Relaxed structures from a DFT study of In2O3 (Ia-3) with Ge on 6.25% of the In sites (1.9×10²¹ cm⁻³); periodic array of neutral dopants, site beside 6 O, at the undoped r2SCAN lattice

They can include metastable forms, forms that only their symmetry keeps from distorting, and reference structures, such as a clean host or a free molecule. Many lattices were held, and may come from another functional.

A doped cell (GeIn15O24), relaxed in r2SCAN on the undoped crystal's lattice:
{"group": "R-3", "cell": {"a": 14.364, "c": 8.796}, "sites": [["Ge", "3a", 0, 0, 0], ["In", "9e", 0, 0.5, 0], ["In", "18f", 0.0144, 0.7766, 0.0193], ["In", "18f", 0.0705, 0.1756, 0.6466], ["O", "18f", 0.0027, 0.271, 0.7404], ["O", "18f", 0.0113, 0.4821, 0.7512], ["O", "18f", 0.0631, 0.1658, 0.3935], ["O", "18f", 0.0666, 0.931, 0.8865]]}

A doped cell (GeIn15O24), relaxed in r2SCAN on the undoped crystal's lattice:
{"group": "C2", "cell": {"a": 14.364, "b": 10.157, "c": 10.157, "beta": 135.0}, "sites": [["Ge", "2a", 0, 0.9689, 0], ["In", "2a", 0, 0.4673, 0], ["In", "2b", 0, 0.033, 0.5], ["In", "2b", 0, 0.5328, 0.5], ["In", "4c", 0.0296, 0.7506, 0.2784], ["In", "4c", 0.0325, 0.248, 0.7832], ["In", "4c", 0.247, 0.0023, 0.5282], ["In", "4c", 0.2478, 0.7517, 0.2476], ["In", "4c", 0.2479, 0.2469, 0.2518], ["In", "4c", 0.2482, 0.9968, 0.0326], ["O", "4c", 0.0981, 0.1041, 0.0112], ["O", "4c", 0.1091, 0.8817, 0.5088], ["O", "4c", 0.11, 0.6208, 0.2064], ["O", "4c", 0.1101, 0.8499, 0.9809], ["O", "4c", 0.1117, 0.3816, 0.7073], ["O", "4c", 0.1193, 0.1571, 0.4814], ["O", "4c", 0.1195, 0.3475, 0.2625], ["O", "4c", 0.1238, 0.6552, 0.765], ["O", "4c", 0.1374, 0.9092, 0.2568], ["O", "4c", 0.1514, 0.6096, 0.5186], ["O", "4c", 0.1547, 0.1096, 0.7898], ["O", "4c", 0.1549, 0.3836, 0.0234]]}
